Crystal record: Cs2CeIBr5 (Cm)

This crystal was modelled from Cs2CeCl6 (P-3m1) by replacing Cl by Br, then replacing 16.7% of the Br by I in an ordered pattern.

r2SCAN: meta-GGA DFT (VASP), gave the structure
HSE06: hybrid DFT (VASP), relaxed for itself
PBEsol: plane-wave DFT (GPAW), relaxed for itself

Computing times, on virtual CPUs of a shared Intel Xeon server
Method | k-points | One run
r2SCAN (VASP) | 4×4×4 | not given
r2SCAN (GPAW) | 4×4×4 | 4.1 min on 8 CPUs
PBEsol (GPAW) | 4×4×4 | 4 min on 2 CPUs
MS2 (VASP) | 4×4×4 | not given
HSE06 (VASP) | 3×3×3 | not given
DD-r2SCANH (VASP) | 2×2×3 | not given
One run is the wall time to compute the 9-atom cell from scratch, at fixed geometry with those k-points, plus any analysis of its bands, orbitals and charges, which differs between methods. One run of DD-r2SCANH (VASP) leaves out the run for its permittivity. Semilocal runs correct the energies, forces and stresses of HSE06 (VASP) for a coarse k-mesh, and a single run's time leaves them out.

Spin-orbit coupling is left out of the properties listed below, though the crystal holds I. The formation energy's elemental references include the Br2 molecule and the I2 molecule. The HSE06 k-mesh is coarse, which can put its gap about 0.05 eV off.

The crystal is monoclinic (Cm). Its primitive cell in POSCAR format:
Cs2CeIBr5
1.0
8.0242 -0.0446 -0.0455
-4.0507 6.9269 0.0455
-0.038 0.0219 6.5233
I Br Cs Ce
1 5 2 1
Direct
0.1745 0.8255 0.7504
0.8285 0.1715 0.2375
0.1678 0.3328 0.7594
0.8267 0.6655 0.2426
0.6672 0.8322 0.7594
0.3345 0.1733 0.2426
0.3407 0.6593 0.2537
0.6645 0.3355 0.7456
0.9956 0.0044 0.0087

Method | Band gap (eV) | Formation energy (eV/atom) | Volume per atom (Å³)
r2SCAN | 1.12 | −2.057 | 40.15
HSE06 | 2.32 | −1.930 | 41.60
PBEsol | 1.06 | −1.845 | 38.12

In r2SCAN the gap is direct; the valence edge is mainly I p and Br p; the conduction edge is mainly Ce f. The hybrid DD-r2SCANH in the program VASP disagrees on the band gap, giving 3.07 eV.

At 0 K, the machine-learned potential SevenNet-l3i5 finds a vibration that is very soft or unstable. Its r2SCAN energy of mixing from Cs2CeBr6 and Cs2CeI6 in the P-3m1 structure is +5 meV/atom.